Crystal record: Sm3FeAlS7 (P63)

The starting structure is Materials Project mp-1191233.

VASP relaxed the atoms and the lattice in PBE, with PBE PAW potentials (Al, S, Fe_pv, Sm_3), a 520 eV cutoff, Gaussian smearing of 0.05 eV and 3×3×4 k-points along the computed cell's own vectors. The spins are collinear and spin–orbit coupling is left out, so no moment has an orbital part. An atom's moment is the part within a sphere round it, so the atoms' moments needn't add up to the cell's. In a test, such moments on V to Ni lay typically 0.2 to 0.4 μB from measured ordered moments. In a test, a search of spin orders like the one below ended with antiparallel spins for three in four known antiferromagnets, and with parallel ones for seven in eight ferromagnets.

Computing times, on virtual CPUs of a shared Intel Xeon server
Method | k-points | Work | Runs | Total CPU time
PBE (VASP) | 3×3×4 | 1 cell of 24 atoms, relaxed | 6 | 2.8 h
A total includes any relaxation, mostly from another method's geometry, and further runs for band edges, spin states, other properties or references, whose cells and meshes can differ.

The 4f electrons of Sm are frozen in the core, as in Sm³⁺, so no computed moment includes theirs. By Hund's rules the free ion has 0.71 μB, from spin and orbit together, and a crystal's field can lower that. The PBE formation energy is against the pure elements, each relaxed by the same method. It includes the fitted corrections of Wang et al. (2021) that the Materials Project uses: −0.503 eV for each S. In a test on known compounds, such values lay typically 0.05 eV per atom from measured enthalpies, and over 0.18 in one case of ten. It doesn't show whether the crystal is stable against other compounds.

Property | Method and value
Net spin moment of the 24-atom cell, without the 4f electrons of Sm | PBE gives 0.00 μB
Formation energy | PBE gives −1.859 eV/atom
Volume | PBE gives 21.32 Å³ per atom

In PBE the state given has antiparallel spins that cancel, and no gap or one of under 0.1 eV. Its spins started with sizes of 5 μB on Fe. The crystal was first relaxed from a start with parallel spins, and one other pattern of signs was then tried at that geometry. That lay 56 meV per atom of Fe below the first state, so it was relaxed in its turn and is the one given. The first had parallel spins, with a net moment of 8.00 μB for this cell. An order that wasn't tried may lie lower. The relaxation kept the symmetry of the atoms and their starting spins. Any distortions of under 0.02 Å were then averaged out.

The crystal is hexagonal (P63). Its 24-atom cell in fractional coordinates:
a, b, c = 9.791, 9.791, 6.165 Å; α, β, γ = 90°, 90°, 120°
Al 0.3333 0.6667 0.1545
Al 0.6667 0.3333 0.6545
S 0.0972 0.2321 0.3116
S 0.1349 0.9028 0.3116
S 0.7679 0.8651 0.3116
S 0.9028 0.7679 0.8116
S 0.8651 0.0972 0.8116
S 0.2321 0.1349 0.8116
S 0.4288 0.5211 0.0052
S 0.0923 0.5712 0.0052
S 0.4789 0.9077 0.0052
S 0.5712 0.4789 0.5052
S 0.9077 0.4288 0.5052
S 0.5211 0.0923 0.5052
S 0.3333 0.6667 0.5173
S 0.6667 0.3333 0.0173
Fe 0 0 0.5469
Fe 0 0 0.0469
Sm 0.1526 0.3757 0.7317
Sm 0.2231 0.8474 0.7317
Sm 0.6243 0.7769 0.7317
Sm 0.8474 0.6243 0.2317
Sm 0.7769 0.1526 0.2317
Sm 0.3757 0.2231 0.2317

Spin moments in μB, without the 4f electrons of Sm, in the same order of atoms:
PBE: 0.00 0.00 0.01 0.01 0.01 −0.01 −0.01 −0.01 0.00 0.00 0.00 0.00 0.00 0.00 0.00 0.00 3.05 −3.05 −0.01 −0.01 −0.01 0.01 0.01 0.01